Y2PdCdAl4 (Amm2)

This crystal was built from Y2PdAuAl4 (Amm2) by replacing Au by Cd.

How was it computed?
The geometry is from r2SCAN (our DFT code, 500 eV cutoff) under symmetry constraints. Values from PBEsol (our DFT code) follow a separate relaxation.

Computing times, on virtual CPUs of a shared AMD EPYC server
Method | k-points | One run
r2SCAN (our DFT code) | 6×10×10 | 2 min on 1 CPU
PBEsol (our DFT code) | 6×10×10 | 81 s on 1 CPU
OFR2 (VASP) | 6×10×10 | not given
LAK (VASP) | 6×10×10 | not given
HSE06 (our DFT code) | 5×8×8 | 2.4 min on 6 CPUs
HSEsol (our DFT code) | 5×8×8 | 92 s on 6 CPUs
PBEsol+DMFT (w2dynamics) | 8×8×6 | not given
One run is the wall time to compute the 8-atom cell from scratch, at fixed geometry with those k-points, plus any analysis of its bands, orbitals and charges, which differs between methods. DMFT's k-points and times are for primitive cells, which can have fewer atoms, and one run covers its bands and all the iterations of its loop.

The resistivity is only the part that phonons cause in a perfect, ordered crystal, by the Boltzmann equation with harmonic phonons and no thermal expansion. In tests, half of 74 compounds measured 1.1 to 2 times r2SCAN's value, or 1.2 to 2.1 times PBEsol's, in part from their defects. A quarter measured more, carbides often several times as much, and a few about a third less than was computed. The mean over directions is the inverse of the mean conductivity, and is near a polycrystal's value.

Where are the atoms?
{"space_group": "Amm2 (No. 38)", "abc_angstrom": [6.817, 4.467, 10.36], "angles": [90, 90, 90], "sites": [["Al", "4c", 0.1884, 0, 0.6995], ["Al", "4c", 0.2938, 0, 0.4462], ["Y", "2a", 0, 0, 0.9953], ["Y", "2b", 0.5, 0, 0.1589], ["Pd", "2a", 0, 0, 0.2815], ["Cd", "2b", 0.5, 0, 0.8696]]}

What does the calculation predict?
Property | Method and value
Formation energy (eV/atom) | r2SCAN gives −0.587, PBEsol gives −0.568
Volume per atom (Å³) | r2SCAN gives 19.72, PBEsol gives 19.30
Resistivity from phonons at 300 K (mean over directions), in μΩ cm | r2SCAN gives 38.1, PBEsol gives 36.8
Bulk modulus (GPa) | PBEsol gives 91

It has no band gap in r2SCAN. It has none in HSE06 or HSEsol either. Dynamical mean-field theory (PBEsol+DMFT in w2dynamics; U = 5.1 eV and J = 0.7 eV on Pd d) describes the paramagnet at 600 K. Such results depend on U and J. The paramagnet is a Fermi liquid. It has a mass enhancement of 1.0 and no large unscreened d moment.

What is known of its stability?
At 0 K, r2SCAN finds no imaginary vibration in a supercell of 144 atoms, though the machine-learned potential PET-OMat-S finds it unstable against strain.